Relaxed structures from a DFT study of Sc on Y's site in Y2O3 (Ia-3)

They can include metastable forms and reference structures, such as a clean host or a free molecule. Learned potentials proposed many of the starting structures, and made any amorphous part.

A periodic cell (O96ScY63, charge -2), relaxed in r2SCAN:
160
Lattice="-10.6087 -10.6087 0 -10.6087 0 -10.6087 0 -10.6087 -10.6087" pbc="T T T"
Y -15.899 -15.899 -21.212
O -12.07 -11.972 -20.133
O -14.895 -14.425 -19.842
O -17.303 -16.97 -19.727
Y -13.606 -15.882 -18.602
Y -12.902 -10.615 -18.59
Y -10.617 -7.988 -18.259
Y -15.921 -13.274 -18.237
O -17.306 -14.876 -17.401
O -14.543 -11.66 -17.409
O -9.241 -9.578 -17.404
O -16.97 -19.728 -17.302
O -14.876 -17.403 -17.306
O -11.649 -12.114 -17.278
O -19.728 -17.303 -16.969
O -14.424 -14.537 -16.957
O -12.101 -9.236 -16.96
Y -15.899 -21.214 -15.898
Y -13.274 -18.237 -15.921
Y -21.213 -15.899 -15.899
Y -15.922 -15.923 -15.922
Y -18.602 -13.607 -15.881
Y -13.269 -12.919 -15.927
Y -10.619 -10.614 -15.919
Y -7.957 -8.305 -15.922
O -14.425 -19.842 -14.895
O -17.402 -17.307 -14.875
O -12.112 -14.538 -14.874
O -9.128 -11.998 -14.876
O -14.419 -9.242 -14.879
O -11.66 -17.41 -14.542
O -16.957 -14.425 -14.535
O -14.875 -12.112 -14.537
O -9.571 -9.124 -14.542
O -11.651 -6.811 -14.545
O -14.536 -16.958 -14.424
O -19.841 -14.896 -14.424
O -9.242 -14.88 -14.418
O -11.996 -11.658 -14.421
O -6.692 -9.575 -14.419
Y -15.881 -18.602 -13.606
Y -10.618 -13.27 -13.615
Y -18.237 -15.921 -13.273
Y -12.919 -15.927 -13.268
Y -13.615 -10.618 -13.269
Y -8.316 -10.621 -13.27
Y -12.906 -5.312 -13.271
Y -2.9 -10.764 -13.136
Y -10.615 -18.591 -12.901
Y -15.927 -13.269 -12.918
Y -5.313 -13.272 -12.905
Y -10.614 -7.969 -12.921
O -11.971 -20.134 -12.069
O -9.236 -16.96 -12.1
O -14.537 -14.876 -12.111
O -6.735 -11.656 -12.104
O -17.279 -11.649 -12.114
O -11.992 -9.591 -12.113
O -9.22 -6.39 -12.104
O -11.658 -14.422 -11.996
O -20.134 -12.069 -11.971
O -9.591 -12.115 -11.991
O -14.876 -9.128 -11.997
O -4.253 -9.141 -11.972
O -6.335 -6.815 -11.988
O -11.56 -3.989 -12.02
O -17.41 -14.543 -11.659
O -6.811 -14.546 -11.651
O -14.422 -11.997 -11.657
O -9.118 -9.246 -11.655
O -12.104 -6.735 -11.656
O -12.113 -17.28 -11.649
O -3.99 -12.022 -11.559
Y -13.135 -2.898 -10.764
Y -7.988 -18.26 -10.617
Y -10.614 -15.92 -10.618
Y -13.269 -13.615 -10.617
Y -18.591 -12.902 -10.614
Y -7.968 -12.922 -10.612
Y -15.92 -10.619 -10.613
Y -10.615 -10.616 -10.615
Y -5.344 -10.599 -10.608
Y -13.27 -8.316 -10.62
Y -2.634 -8.321 -10.602
Y -7.953 -7.62 -10.614
Y -10.609 -5.345 -10.598
Y -5.309 -5.314 -10.62
O -9.124 -14.542 -9.571
O -12.114 -11.992 -9.59
O -17.405 -9.241 -9.577
O -14.419 -6.693 -9.574
O -3.813 -6.684 -9.564
O -9.106 -3.943 -9.565
O -6.827 -9.222 -9.54
O -1.039 -9.168 -9.261
O -9.578 -17.405 -9.24
O -14.879 -14.419 -9.241
O -16.961 -12.101 -9.236
O -6.389 -12.104 -9.219
O -11.656 -9.118 -9.245
O -9.541 -6.827 -9.221
O -9.262 -1.039 -9.168
O -11.998 -14.876 -9.127
O -9.246 -11.656 -9.118
O -14.542 -9.573 -9.124
O -3.943 -9.566 -9.104
O -6.679 -6.342 -9.12
O -11.973 -4.253 -9.14
Y -10.62 -13.27 -8.315
Y -15.923 -7.958 -8.304
Y -5.307 -7.959 -8.301
Y -10.602 -2.635 -8.32
Y -8.305 -15.923 -7.957
Y -18.26 -10.617 -7.988
Y -12.922 -10.613 -7.968
Y -7.62 -10.614 -7.952
Y -8.302 -5.307 -7.958
Y -3.004 -5.308 -7.961
Y -10.614 -7.953 -7.62
Y -5.316 -2.65 -7.617
O -14.546 -11.652 -6.81
O -9.222 -9.541 -6.827
O -1.384 -6.361 -6.816
O -11.989 -6.336 -6.814
O -6.686 -4.267 -6.798
O -9.575 -14.419 -6.692
O -11.657 -12.105 -6.734
O -6.343 -9.121 -6.678
O -4.267 -6.799 -6.685
O -9.565 -3.813 -6.683
O -12.104 -9.22 -6.388
O -3.826 -3.93 -6.365
O -6.816 -1.385 -6.361
O -6.815 -11.989 -6.335
O -9.12 -6.679 -6.342
Y -13.272 -12.906 -5.312
Y -10.599 -10.61 -5.344
Y -5.313 -10.621 -5.309
Y -7.959 -8.302 -5.306
Y -2.65 -7.618 -5.315
Y -10.621 -5.31 -5.313
Y -5.301 -5.301 -5.3
Y -7.962 -3.004 -5.307
O -9.141 -11.974 -4.252
O -6.799 -6.686 -4.267
O -1.509 -3.915 -4.281
O -12.021 -11.56 -3.987
O -9.566 -9.107 -3.942
O -6.366 -3.826 -3.929
O -4.281 -1.509 -3.914
O -6.684 -9.565 -3.813
O -3.93 -6.366 -3.826
Y -5.308 -7.962 -3.003
Y -10.764 -13.136 -2.899
Y -8.321 -10.602 -2.634
Y -7.618 -5.316 -2.649
O -3.914 -4.281 -1.509
O -6.361 -6.816 -1.384
O -9.168 -9.262 -1.037
Sc -0.148 -0.149 -0.149

A periodic cell (O48ScY31, charge +2), relaxed in r2SCAN:
80
Lattice="0 0 -10.6087 0 10.6087 0 10.6087 0 0" pbc="T T T"
Y 5.324 0.03 -10.603
Y 2.677 2.997 -10.567
Y 0.024 5.294 -10.587
Y 5.343 5.287 -10.599
Y 7.917 2.359 -10.506
Sc 0.042 0.091 -10.355
Y 2.858 8.215 -10.442
O 1.517 6.681 -9.56
O 9.212 9.311 -9.593
O 3.848 1.378 -9.548
O 6.829 3.918 -9.531
O 9.61 1.489 -9.287
O 1.413 9.588 -9.297
O 1.057 3.826 -9.209
O 6.37 6.807 -9.228
O 4.333 9.122 -9.193
O 6.683 1.047 -9.106
O 3.955 4.269 -9.085
O 9.248 6.379 -9.123
Y 5.304 2.662 -8.253
Y 0.018 7.961 -8.326
Y 3.012 0.028 -7.944
Y 2.324 5.303 -7.921
Y 7.637 5.32 -7.931
Y 8.306 10.598 -7.947
Y 0.021 2.67 -7.599
Y 5.32 7.93 -7.573
O 1.382 1.024 -6.814
O 9.248 4.26 -6.789
O 3.925 6.351 -6.761
O 6.682 9.564 -6.8
O 4.253 1.486 -6.669
O 6.368 3.81 -6.664
O 1.05 6.814 -6.672
O 9.584 9.117 -6.724
O 9.133 1.374 -6.373
O 1.502 3.919 -6.333
O 6.792 6.661 -6.349
O 3.784 9.236 -6.345
Y 7.94 8.291 -5.364
Y 2.667 2.32 -5.297
Y 7.972 2.984 -5.302
Y 0.018 5.298 -5.295
Y 5.311 5.292 -5.288
Y 2.644 7.618 -5.262
Y 5.288 10.599 -5.304
Y 10.605 10.606 -5.317
O 6.795 1.351 -4.264
O 9.1 6.678 -4.255
O 3.834 3.906 -4.239
O 1.475 9.228 -4.125
O 9.146 9.551 -3.957
O 1.061 1.516 -3.927
O 9.592 3.796 -3.908
O 4.252 6.775 -3.902
O 6.314 9.087 -3.932
O 3.921 1.035 -3.764
O 6.706 4.244 -3.797
O 1.358 6.355 -3.778
Y 10.466 7.956 -3.074
Y 5.339 2.651 -2.982
Y 7.568 10.509 -2.726
Y 2.288 0.097 -2.64
Y 3.006 5.287 -2.649
Y 8.314 5.265 -2.644
Y 0.094 2.679 -2.296
Y 5.29 7.919 -2.3
O 10.537 9.934 -1.695
O 9.591 0.506 -1.644
O 1.403 4.246 -1.478
O 6.721 6.348 -1.482
O 6.514 1.478 -1.379
O 4.296 3.779 -1.354
O 9.618 6.798 -1.374
O 3.76 9.505 -1.43
O 9.151 3.806 -1.054
O 6.739 9.219 -1.053
O 3.851 6.644 -1.013
O 1.472 1.369 -0.924
Y 7.98 7.646 -0.004

A periodic cell (O48ScY31, charge +2), relaxed in HSE06:
80
Lattice="0 0 -10.6087 0 10.6087 0 10.6087 0 0" pbc="T T T"
Y 2.631 2.999 -10.597
Y 2.903 8.137 -10.55
O 1.276 9.595 -9.715
O 3.831 1.388 -9.576
O 6.802 3.932 -9.562
O 9.137 9.338 -9.621
O 1.519 6.701 -9.536
O 9.575 1.509 -9.267
O 1.037 3.832 -9.227
O 6.332 6.808 -9.245
O 4.254 9.134 -9.175
O 6.688 1.062 -9.13
O 3.926 4.268 -9.135
O 9.227 6.397 -9.13
Y 10.564 7.938 -8.379
Y 5.314 2.68 -8.312
Y 8.301 0.006 -7.959
Y 7.609 5.317 -7.958
Y 3.095 0.078 -7.931
Y 2.313 5.303 -7.945
Y 0.012 2.652 -7.613
Y 5.315 7.941 -7.58
O 1.383 0.952 -6.852
O 9.231 4.25 -6.825
O 3.913 6.363 -6.778
O 6.688 9.569 -6.796
O 4.258 1.476 -6.699
O 6.354 3.82 -6.697
O 1.032 6.829 -6.702
O 9.6 9.123 -6.722
O 1.488 3.893 -6.357
O 6.798 6.685 -6.352
O 9.152 1.369 -6.35
O 3.784 9.247 -6.333
Y 2.654 2.301 -5.302
Y 7.959 2.991 -5.321
Y 0.001 5.285 -5.346
Y 5.302 5.295 -5.315
Y 2.648 7.613 -5.277
Y 7.958 8.313 -5.345
Y 0.005 10.602 -5.284
Y 5.314 10.595 -5.292
O 6.792 1.37 -4.269
O 3.819 3.897 -4.282
O 9.127 6.685 -4.278
O 1.486 9.211 -4.007
O 1.065 1.491 -3.921
O 9.56 3.815 -3.944
O 4.248 6.773 -3.936
O 6.36 9.11 -3.944
O 3.915 1.037 -3.785
O 6.689 4.258 -3.824
O 1.36 6.324 -3.833
O 9.23 9.54 -3.825
Y 10.518 7.852 -3.073
Y 5.321 2.658 -3.011
Y 2.998 5.259 -2.683
Y 8.295 5.282 -2.665
Y 7.599 10.595 -2.67
Y 2.35 0.086 -2.594
Y 5.325 7.931 -2.35
Y 10.595 2.669 -2.314
O 9.218 1.009 -1.456
O 1.374 4.249 -1.495
O 6.716 6.358 -1.502
O 3.89 9.504 -1.469
O 6.353 1.483 -1.39
O 4.248 3.777 -1.393
O 9.594 6.82 -1.385
O 9.115 3.928 -1.054
O 3.871 6.614 -1.092
O 6.768 9.232 -1.069
O 1.355 1.364 -0.987
O 1.036 9.222 -0.526
Y 5.325 0.014 -0.009
Sc 10.375 0.253 -0.001
Y 7.91 2.335 -0.011
Y 0.01 5.298 -0.009
Y 5.34 5.265 -0.028
Y 7.946 7.649 -0.019

A periodic cell (O48ScY31), relaxed in HSE06:
80
Lattice="0 0 -10.6087 0 10.6087 0 10.6087 0 0" pbc="T T T"
Y 7.987 2.269 -10.6
Y 2.639 2.985 -10.595
O 3.831 1.384 -9.566
O 6.808 3.918 -9.569
O 1.488 6.707 -9.573
O 9.179 9.267 -9.649
O 9.651 1.423 -9.272
O 1.042 3.831 -9.227
O 6.352 6.804 -9.239
O 4.234 9.121 -9.234
O 1.34 9.649 -9.185
O 6.706 1.038 -9.121
O 3.923 4.259 -9.118
O 9.23 6.372 -9.125
Y 5.315 2.655 -8.307
Y 0.009 7.988 -8.343
Y 2.987 0.014 -7.971
Y 2.302 5.316 -7.957
Y 7.613 5.311 -7.964
Y 8.338 10.595 -7.991
Y 0.014 2.64 -7.624
Y 5.298 7.961 -7.618
O 1.385 1.044 -6.781
O 9.234 4.253 -6.808
O 3.92 6.354 -6.795
O 6.689 9.566 -6.811
O 4.259 1.494 -6.686
O 6.354 3.817 -6.689
O 1.041 6.809 -6.694
O 9.571 9.119 -6.707
O 9.121 1.377 -6.377
O 1.492 3.924 -6.352
O 6.791 6.685 -6.356
O 3.803 9.236 -6.358
Y -0.001 0.001 -5.308
Y 5.303 0 -5.305
Y 2.653 2.303 -5.295
Y 7.96 2.992 -5.313
Y 5.302 5.304 -5.308
Y 10.607 5.305 -5.307
Y 2.646 7.617 -5.302
Y 7.954 8.303 -5.319
O 6.803 1.373 -4.257
O 3.815 3.922 -4.257
O 9.112 6.682 -4.262
O 1.485 9.233 -4.24
O 1.036 1.489 -3.904
O 9.565 3.798 -3.92
O 4.252 6.791 -3.926
O 6.349 9.113 -3.927
O 3.917 1.043 -3.802
O 6.686 4.255 -3.82
O 1.372 6.354 -3.807
O 9.223 9.564 -3.832
Y 5.31 2.647 -2.996
Y 10.595 7.968 -2.99
Y 2.993 5.297 -2.65
Y 8.304 5.293 -2.655
Y 2.266 0.011 -2.621
Y 7.62 10.596 -2.643
Y 10.595 2.62 -2.271
Y 5.292 7.954 -2.307
O 1.376 4.235 -1.488
O 6.683 6.35 -1.498
O 3.902 9.571 -1.492
O 9.265 0.961 -1.429
O 6.37 1.487 -1.378
O 4.251 3.802 -1.376
O 9.562 6.78 -1.387
O 0.963 9.179 -1.345
O 1.424 1.34 -0.959
O 9.118 3.903 -1.039
O 3.798 6.69 -1.045
O 6.778 9.224 -1.049
Sc 0.001 0.004 0.001
Y 5.304 5.303 -0.004
Y 10.607 5.305 -0.003
Y 7.967 7.623 -0.016
Y 2.619 8.338 -0.017
Y 5.303 10.607 -0.002

A periodic cell (O48ScY31, charge -2), relaxed in HSE06:
80
Lattice="0 0 -10.6087 0 10.6087 0 10.6087 0 0" pbc="T T T"
Y 7.983 2.273 -10.607
Y 0.007 5.264 -10.602
Y 5.333 5.318 -10.606
O 6.811 3.919 -9.567
O 1.508 6.673 -9.566
O 3.803 1.387 -9.543
O 9.163 9.252 -9.549
O 9.592 1.434 -9.276
O 1.076 3.795 -9.224
O 9.247 6.366 -9.153
O 6.311 6.785 -9.218
O 4.222 9.127 -9.218
O 1.342 9.583 -9.178
O 6.681 1.044 -9.112
O 3.933 4.254 -9.118
Y 5.314 2.655 -8.303
Y 0.012 7.973 -8.337
Y 2.317 5.305 -7.955
Y 7.617 5.343 -7.997
Y 2.969 10.604 -7.977
Y 8.334 10.604 -7.992
Y 0.004 2.634 -7.65
Y 5.295 7.956 -7.621
O 1.396 1.068 -6.816
O 9.241 4.267 -6.828
O 3.921 6.344 -6.782
O 6.684 9.564 -6.806
O 4.263 1.492 -6.686
O 6.352 3.829 -6.698
O 1.052 6.802 -6.692
O 9.579 9.113 -6.725
O 9.136 1.393 -6.396
O 1.501 3.925 -6.356
O 6.791 6.691 -6.359
O 3.791 9.232 -6.344
Y 0.018 -0.001 -5.347
Y 5.328 0.004 -5.287
Y 2.664 2.308 -5.306
Y 7.965 2.99 -5.324
Y 0.012 5.325 -5.292
Y 5.317 5.309 -5.301
Y 2.622 7.607 -5.267
Y 7.956 8.326 -5.317
O 6.795 1.392 -4.309
O 3.838 3.912 -4.266
O 9.116 6.704 -4.282
O 1.467 9.239 -4.245
O 9.202 9.675 -4.001
O 1.053 1.499 -3.938
O 9.573 3.805 -3.936
O 4.26 6.782 -3.92
O 6.338 9.108 -3.907
O 3.928 1.044 -3.808
O 6.699 4.252 -3.828
O 1.401 6.302 -3.825
Y 5.352 2.613 -3.003
Y 10.436 8.092 -2.894
Y 2.998 5.286 -2.655
Y 8.334 5.295 -2.664
Y 2.283 0.004 -2.637
Y 7.726 10.427 -2.519
Y 0.003 2.619 -2.285
Y 5.303 7.946 -2.285
O 9.261 1.061 -1.456
O 1.401 4.214 -1.483
O 6.712 6.329 -1.502
O 3.895 9.57 -1.498
O 6.375 1.457 -1.372
O 4.275 3.782 -1.378
O 9.684 6.611 -1.418
O 1.07 9.154 -1.359
O 1.442 1.334 -1.027
O 9.121 3.886 -1.041
O 3.814 6.675 -1.047
O 6.619 9.193 -0.935
Y 8.101 7.716 -0.183
Sc 10.471 10.461 -0.148
Y 5.272 0.008 -0.003
Y 2.642 2.96 -0.007
Y 2.628 8.325 -0.008

A periodic cell (O48ScY31, charge +1, net moment 1 μB), relaxed in HSE06:
80
Lattice="0 0 -10.6087 0 10.6087 0 10.6087 0 0" pbc="T T T"
Y 2.642 2.973 -10.598
O 3.848 1.379 -9.566
O 6.795 3.923 -9.576
O 1.484 6.689 -9.567
O 9.181 9.362 -9.632
O 9.755 1.506 -9.332
O 0.986 3.774 -9.219
O 6.351 6.807 -9.237
O 4.238 9.12 -9.233
O 1.343 9.642 -9.209
O 6.761 1.054 -9.132
O 3.899 4.25 -9.115
O 9.226 6.409 -9.123
Y 5.313 2.661 -8.303
Y 0.016 7.992 -8.329
Y 2.987 0.015 -7.972
Y 7.612 5.321 -7.963
Y 2.303 5.323 -7.949
Y 8.252 10.534 -7.91
Y 5.277 7.942 -7.619
Y 0.053 2.694 -7.512
O 1.387 1.042 -6.766
O 9.233 4.272 -6.786
O 3.909 6.344 -6.796
O 6.676 9.552 -6.805
O 4.263 1.489 -6.687
O 6.354 3.822 -6.692
O 1.037 6.815 -6.69
O 9.55 9.108 -6.696
O 9.113 1.376 -6.442
O 6.779 6.685 -6.356
O 3.8 9.23 -6.358
O 1.501 3.936 -6.332
Y 2.665 2.297 -5.284
Y 7.947 3.001 -5.309
Y 5.297 5.302 -5.304
Y 10.602 5.321 -5.286
Y 2.646 7.613 -5.295
Y 7.944 8.28 -5.296
Y 0.003 10.595 -5.3
Y 5.286 10.604 -5.293
O 6.805 1.369 -4.267
O 3.815 3.919 -4.253
O 9.108 6.681 -4.249
O 1.479 9.229 -4.242
O 1.036 1.48 -3.905
O 9.561 3.796 -3.918
O 4.25 6.786 -3.923
O 6.345 9.11 -3.927
O 3.917 1.038 -3.803
O 6.683 4.253 -3.821
O 1.369 6.355 -3.799
O 9.222 9.561 -3.832
Y 5.301 2.654 -3.003
Y 10.587 7.956 -2.995
Y 8.294 5.294 -2.652
Y 7.621 10.588 -2.652
Y 2.284 0.002 -2.642
Y 2.985 5.291 -2.645
Y 10.594 2.619 -2.277
Y 5.291 7.947 -2.308
O 1.37 4.226 -1.472
O 6.686 6.354 -1.483
O 3.902 9.564 -1.486
O 9.263 0.963 -1.417
O 6.353 1.484 -1.393
O 4.249 3.796 -1.372
O 9.557 6.783 -1.378
O 0.969 9.161 -1.355
O 1.425 1.315 -0.968
O 9.11 3.902 -1.041
O 3.799 6.683 -1.046
O 6.778 9.228 -1.05
Y 7.908 2.303 -0.066
Sc 0.067 10.527 -0.098
Y 5.292 5.308 0
Y 10.595 5.309 -0.003
Y 7.955 7.635 -0.018
Y 2.641 8.317 -0.008
Y 5.301 10.595 -0.004

A periodic cell (O48ScY31, charge +2), relaxed in DD-RSH-CAM:
80
Lattice="0 0 -10.6087 0 10.6087 0 10.6087 0 0" pbc="T T T"
Sc 10.379 0.246 -10.607
Y 2.634 3 -10.597
Y 2.893 8.153 -10.547
O 1.26 9.59 -9.718
O 3.838 1.393 -9.564
O 6.797 3.93 -9.561
O 9.138 9.333 -9.616
O 1.514 6.706 -9.534
O 9.577 1.5 -9.265
O 1.041 3.837 -9.229
O 6.338 6.803 -9.241
O 4.246 9.138 -9.17
O 6.692 1.065 -9.135
O 3.923 4.264 -9.139
O 9.227 6.398 -9.141
Y 10.556 7.931 -8.38
Y 5.318 2.684 -8.314
Y 8.303 0.003 -7.962
Y 7.609 5.317 -7.958
Y 3.111 0.087 -7.913
Y 2.308 5.305 -7.95
Y 0.015 2.651 -7.617
Y 5.316 7.944 -7.579
O 1.395 0.96 -6.841
O 9.231 4.244 -6.822
O 3.909 6.367 -6.772
O 6.691 9.567 -6.789
O 4.264 1.477 -6.692
O 6.358 3.829 -6.702
O 1.035 6.818 -6.707
O 9.595 9.127 -6.726
O 9.16 1.369 -6.356
O 1.485 3.89 -6.363
O 6.791 6.689 -6.358
O 3.796 9.245 -6.329
Y 0.003 5.277 -5.35
Y 2.653 2.304 -5.299
Y 7.96 2.989 -5.323
Y 5.304 5.296 -5.314
Y 2.651 7.606 -5.278
Y 7.953 8.315 -5.348
Y 0.003 10.604 -5.286
Y 5.318 10.595 -5.286
O 6.79 1.37 -4.262
O 3.823 3.897 -4.276
O 9.128 6.68 -4.287
O 1.478 9.209 -4.007
O 1.069 1.487 -3.92
O 9.556 3.814 -3.943
O 4.246 6.768 -3.931
O 6.361 9.116 -3.938
O 3.913 1.044 -3.786
O 6.693 4.252 -3.832
O 1.362 6.323 -3.844
O 9.224 9.533 -3.836
Y 10.511 7.841 -3.094
Y 5.322 2.659 -3.008
Y 3.001 5.261 -2.68
Y 8.295 5.279 -2.667
Y 7.6 10.594 -2.665
Y 2.349 0.088 -2.605
Y 10.597 2.666 -2.309
Y 5.321 7.935 -2.345
O 1.377 4.245 -1.491
O 6.716 6.361 -1.499
O 3.887 9.509 -1.465
O 9.214 1.008 -1.446
O 6.356 1.479 -1.389
O 4.248 3.788 -1.395
O 9.59 6.813 -1.4
O 9.12 3.925 -1.059
O 3.871 6.625 -1.085
O 6.762 9.229 -1.069
O 1.351 1.364 -0.994
O 1.035 9.234 -0.513
Y 5.325 0.018 -0.007
Y 7.913 2.333 -0.009
Y 0.013 5.298 -0.015
Y 5.336 5.271 -0.025
Y 7.945 7.645 -0.023

A periodic cell (O48ScY31), relaxed in DD-RSH-CAM:
80
Lattice="0 0 -10.6087 0 10.6087 0 10.6087 0 0" pbc="T T T"
Y 7.987 2.264 -10.6
Y 2.639 2.991 -10.595
O 3.839 1.389 -9.563
O 6.8 3.913 -9.566
O 1.48 6.712 -9.57
O 9.187 9.261 -9.646
O 9.648 1.415 -9.267
O 1.045 3.839 -9.222
O 6.355 6.796 -9.233
O 4.231 9.129 -9.229
O 1.345 9.646 -9.192
O 6.711 1.041 -9.129
O 3.918 4.256 -9.125
O 9.225 6.375 -9.133
Y 5.315 2.655 -8.313
Y 0.009 7.989 -8.348
Y 2.992 0.014 -7.971
Y 2.297 5.315 -7.957
Y 7.608 5.311 -7.964
Y 8.343 10.594 -7.991
Y 0.014 2.64 -7.618
Y 5.298 7.961 -7.613
O 1.39 1.047 -6.773
O 9.229 4.25 -6.8
O 3.915 6.357 -6.788
O 6.694 9.563 -6.803
O 4.256 1.487 -6.692
O 6.357 3.824 -6.694
O 1.044 6.801 -6.699
O 9.568 9.127 -6.713
O 9.128 1.382 -6.38
O 1.484 3.919 -6.356
O 6.783 6.691 -6.359
O 3.811 9.23 -6.361
Y -0.001 0.001 -5.308
Y 5.303 0 -5.305
Y 2.653 2.298 -5.295
Y 7.96 2.997 -5.313
Y 5.302 5.304 -5.308
Y 10.607 5.305 -5.307
Y 2.646 7.611 -5.302
Y 7.954 8.309 -5.319
O 6.796 1.378 -4.254
O 3.823 3.917 -4.254
O 9.119 6.687 -4.259
O 1.478 9.228 -4.237
O 1.04 1.482 -3.899
O 9.562 3.806 -3.915
O 4.249 6.784 -3.921
O 6.352 9.12 -3.922
O 3.911 1.046 -3.809
O 6.691 4.252 -3.828
O 1.378 6.357 -3.815
O 9.217 9.561 -3.84
Y 5.31 2.647 -3.001
Y 10.595 7.969 -2.995
Y 2.998 5.298 -2.65
Y 8.309 5.293 -2.655
Y 2.261 0.011 -2.621
Y 7.615 10.596 -2.643
Y 10.595 2.62 -2.266
Y 5.292 7.954 -2.302
O 1.381 4.232 -1.481
O 6.688 6.353 -1.49
O 3.897 9.568 -1.484
O 9.26 0.964 -1.422
O 6.373 1.479 -1.383
O 4.248 3.81 -1.381
O 9.559 6.773 -1.392
O 0.966 9.187 -1.351
O 6.77 9.219 -1.052
O 1.416 1.345 -0.962
O 9.126 3.898 -1.042
O 3.806 6.695 -1.048
Sc 0.001 0.004 0.001
Y 5.304 5.304 -0.004
Y 10.607 5.305 -0.003
Y 7.967 7.617 -0.016
Y 2.619 8.343 -0.017
Y 5.303 10.607 -0.002

A periodic cell (O48ScY31, charge -2), relaxed in DD-RSH-CAM:
80
Lattice="0 0 -10.6087 0 10.6087 0 10.6087 0 0" pbc="T T T"
Y 0.01 5.261 -10.599
O 6.805 3.914 -9.566
O 1.503 6.676 -9.563
O 9.174 9.258 -9.558
O 3.807 1.392 -9.541
O 9.588 1.429 -9.271
O 1.079 3.798 -9.218
O 9.243 6.37 -9.161
O 6.298 6.77 -9.206
O 4.22 9.134 -9.214
O 1.348 9.581 -9.182
O 6.685 1.047 -9.116
O 3.93 4.253 -9.127
Y 5.31 2.657 -8.307
Y 0.011 7.975 -8.344
Y 2.313 5.301 -7.953
Y 7.608 5.346 -7.999
Y 2.977 10.605 -7.975
Y 8.338 10.604 -7.992
Y 0.004 2.636 -7.643
Y 5.296 7.954 -7.614
O 1.4 1.069 -6.812
O 9.234 4.265 -6.822
O 3.914 6.348 -6.775
O 6.686 9.563 -6.799
O 4.261 1.483 -6.69
O 6.357 3.835 -6.705
O 1.053 6.797 -6.697
O 9.578 9.121 -6.732
O 9.143 1.397 -6.4
O 1.492 3.92 -6.359
O 6.784 6.692 -6.357
O 3.798 9.226 -6.347
Y 0.02 0 -5.348
Y 5.328 0.002 -5.284
Y 2.667 2.304 -5.309
Y 7.963 2.996 -5.323
Y 0.012 5.325 -5.291
Y 5.314 5.304 -5.306
Y 2.621 7.6 -5.264
Y 7.954 8.329 -5.322
O 6.778 1.404 -4.322
O 3.843 3.906 -4.263
O 9.122 6.711 -4.274
O 1.458 9.234 -4.241
O 9.195 9.677 -4.007
O 1.057 1.494 -3.935
O 9.572 3.811 -3.933
O 4.262 6.774 -3.918
O 6.345 9.112 -3.899
O 3.923 1.045 -3.813
O 6.702 4.254 -3.836
O 1.413 6.289 -3.841
Y 5.355 2.613 -3.011
Y 10.429 8.097 -2.895
Y 3.005 5.287 -2.655
Y 8.339 5.287 -2.665
Y 2.276 0.001 -2.636
Y 7.723 10.421 -2.512
Y 0.004 2.619 -2.281
Y 5.296 7.946 -2.28
O 1.406 4.21 -1.477
O 6.721 6.337 -1.499
O 3.887 9.57 -1.489
O 9.266 1.053 -1.444
O 6.378 1.45 -1.377
O 4.273 3.789 -1.385
O 9.687 6.602 -1.423
O 1.062 9.165 -1.354
O 1.438 1.34 -1.031
O 9.13 3.878 -1.04
O 3.819 6.678 -1.047
O 6.611 9.187 -0.932
Y 8.106 7.715 -0.191
Sc 10.485 10.474 -0.136
Y 5.271 0.012 -0.002
Y 7.982 2.267 0
Y 2.646 2.968 -0.005
Y 5.335 5.32 -0.001
Y 2.627 8.331 -0.006

A periodic cell (O48ScY31, charge +1, net moment 1 μB), relaxed in DD-RSH-CAM:
80
Lattice="0 0 -10.6087 0 10.6087 0 10.6087 0 0" pbc="T T T"
Y 2.64 2.982 -10.59
Y 10.602 5.31 -10.606
O 3.852 1.382 -9.562
O 6.788 3.918 -9.574
O 1.482 6.7 -9.562
O 9.188 9.35 -9.626
O 9.787 1.543 -9.352
O 1.006 3.803 -9.208
O 6.35 6.799 -9.233
O 4.233 9.122 -9.229
O 1.346 9.638 -9.219
O 6.767 1.055 -9.142
O 3.902 4.25 -9.118
O 9.22 6.404 -9.131
Y 5.311 2.659 -8.309
Y 0.01 7.99 -8.339
Y 2.992 0.015 -7.972
Y 2.299 5.326 -7.951
Y 7.605 5.325 -7.959
Y 8.251 10.522 -7.913
Y 5.279 7.941 -7.612
Y 0.064 2.709 -7.51
O 1.393 1.049 -6.758
O 9.231 4.274 -6.777
O 3.907 6.352 -6.789
O 6.681 9.549 -6.799
O 4.262 1.481 -6.689
O 6.359 3.826 -6.697
O 1.042 6.812 -6.691
O 9.546 9.112 -6.699
O 9.119 1.378 -6.465
O 6.771 6.688 -6.353
O 3.806 9.225 -6.36
O 1.494 3.935 -6.329
Y 2.667 2.291 -5.284
Y 7.95 3.002 -5.31
Y 5.294 5.299 -5.306
Y 10.601 5.324 -5.285
Y 2.647 7.608 -5.292
Y 7.946 8.282 -5.295
Y 5.285 10.602 -5.295
Y 10.607 10.599 -5.301
O 6.797 1.37 -4.268
O 3.822 3.911 -4.249
O 9.114 6.684 -4.242
O 1.47 9.227 -4.24
O 1.038 1.475 -3.902
O 9.559 3.803 -3.915
O 4.248 6.776 -3.918
O 6.348 9.114 -3.923
O 3.913 1.041 -3.811
O 6.688 4.25 -3.831
O 1.37 6.359 -3.804
O 9.216 9.558 -3.837
Y 5.304 2.655 -3.01
Y 10.588 7.957 -2.997
Y 7.616 10.587 -2.654
Y 2.276 0.005 -2.642
Y 2.989 5.289 -2.643
Y 8.3 5.288 -2.648
Y 10.589 2.612 -2.272
Y 5.29 7.944 -2.304
O 1.371 4.218 -1.466
O 6.689 6.354 -1.478
O 3.897 9.561 -1.482
O 9.255 0.961 -1.41
O 6.353 1.478 -1.396
O 4.247 3.802 -1.378
O 9.554 6.776 -1.381
O 0.964 9.172 -1.357
O 6.768 9.223 -1.054
O 1.413 1.316 -0.967
O 9.117 3.894 -1.037
O 3.806 6.686 -1.048
Y 7.897 2.295 -0.07
Sc 0.06 10.518 -0.098
Y 5.291 5.304 -0.001
Y 7.955 7.628 -0.016
Y 2.639 8.322 -0.01
Y 5.295 10.591 -0.003
